Relaxed structures: TiO2

One point defect at a time was put into TiO2: Ti vacancy; H interstitial. The perfect cell has 24 atoms. Its lattice was held, and the atoms relaxed.

A neutral Ti vacancy in TiO2 (Pbcn), 24-atom cell, spin-polarized, relaxed in PBE (VASP):
23
Lattice="-4.5826 0 -4.9308 4.5826 0 -4.9308 4.5826 -5.5754 0" pbc="T T T"
Ti 2.229 -3.703 -8.78
Ti 0 -0.969 -8.629
O 5.663 -4.898 -7.803
O 1.247 -2.104 -7.801
O 3.27 -3.457 -6.955
O -1.012 -0.569 -7.043
Ti 4.53 -4.617 -6.182
Ti 2.291 -1.853 -6.164
O 1.313 -3.457 -5.372
O 0.972 -0.697 -5.427
O 5.736 -3.516 -5.299
O -3.57 -0.569 -5.284
O 3.502 -4.935 -4.533
O 8.085 -4.898 -4.524
O 3.336 -2.104 -4.527
O -1.141 -2.215 -4.249
Ti 0 -0.858 -3.698
Ti 2.353 -3.703 -3.547
O 1.141 -2.215 -3.147
O 5.664 -4.935 -2.864
O 3.429 -3.516 -2.097
O -0.972 -0.697 -1.969
Ti 4.635 -4.617 -1.214

A neutral H interstitial in TiO2 (Pbcn), 24-atom cell, relaxed in PBE (VASP):
25
Lattice="-4.5826 0 -4.9308 4.5826 0 -4.9308 4.5826 -5.5754 0" pbc="T T T"
Ti 2.265 -3.488 -8.62
Ti -0.099 -0.921 -8.578
O 5.546 -4.884 -7.75
O 1.146 -2.089 -7.745
O -1.233 -0.595 -6.964
O 3.263 -3.421 -6.935
Ti 4.492 -4.602 -6.123
Ti 2.241 -1.791 -6.101
O 1.167 -3.439 -5.281
O 5.745 -3.441 -5.286
O -3.629 -0.654 -5.285
O 0.953 -0.644 -5.308
O 8.032 -4.864 -4.455
O -1.298 -2.074 -4.503
O 3.25 -2.089 -4.47
O 3.5 -4.872 -4.436
Ti 2.2 -3.733 -3.664
Ti -0.075 -0.913 -3.682
O 5.697 -4.941 -2.774
O 1.151 -2.085 -2.835
H 6.529 -5.423 -2.448
O 3.276 -3.438 -2.021
O -1.122 -0.628 -2.012
Ti 2.142 -1.883 -1.199
Ti 4.434 -4.584 -1.094
